Trigonal Mg3Zr2 from first principles

The starting structure is a calculated one from the Alexandria database (agm003288081).

r2SCAN: meta-GGA DFT (our DFT code), gave the structure
PBEsol: plane-wave DFT (our DFT code), relaxed for itself
SevenNet-0: machine-learned potential, relaxed for itself
HSE06: hybrid DFT (our DFT code), relaxed for itself

Computing times, on virtual CPUs of a shared AMD EPYC server
Method | k-points | One run
r2SCAN (our DFT code) | 13×13×13 | 76 s on 1 CPU
r2SCAN (VASP) | 13×13×13 | not given
PBEsol (our DFT code) | 13×13×13 | 46 s on 1 CPU
MS1 (VASP) | 13×13×13 | not given
r2SCAN+SOC (our DFT code) | 13×13×13 | 2 min on 2 CPUs
HSE06 (our DFT code) | 12×12×12 | 81 s on 16 CPUs
HISS (our DFT code) | 12×12×12 | 58 s on 16 CPUs
SevenNet-0 | n/a | under 1 s on 1 CPU
One run is the wall time to compute the 5-atom cell from scratch, at fixed geometry with those k-points, plus any analysis of its bands, orbitals and charges, which differs between methods.

HSE06 tends to make a metal's bands too wide and its moments too large, so a GGA is often nearer to measurement. The density of states is a broadened average over interpolated bands, and can be 20% or more from the value at the Fermi level itself.

Property | Method and value
Formation energy (eV/atom) | r2SCAN gives 0.030, PBEsol gives 0.032, SevenNet-0 gives 0.051, HSE06 gives 0.027
Bulk modulus (GPa) | SevenNet-0 gives 51, HSE06 gives 55
Density of states within 0.4 eV of E_F (states/eV per atom) | r2SCAN gives 0.71, PBEsol gives 0.80, HSE06 gives 0.53
Shear modulus (GPa) | SevenNet-0 gives 14, HSE06 gives 25

At 0 K, PBEsol finds almost no stiffness against one strain, though HSE06 finds no imaginary vibration at the zone centre. In r2SCAN it is unstable against its elements.

The crystal is trigonal, R-3m (No. 166, hexagonal axes), with a = 3.225 Å, c = 38.846 Å. Its sites are Mg 3a (0, 0, 0), 6c (0, 0, 0.4001); Zr 6c (0, 0, 0.1982).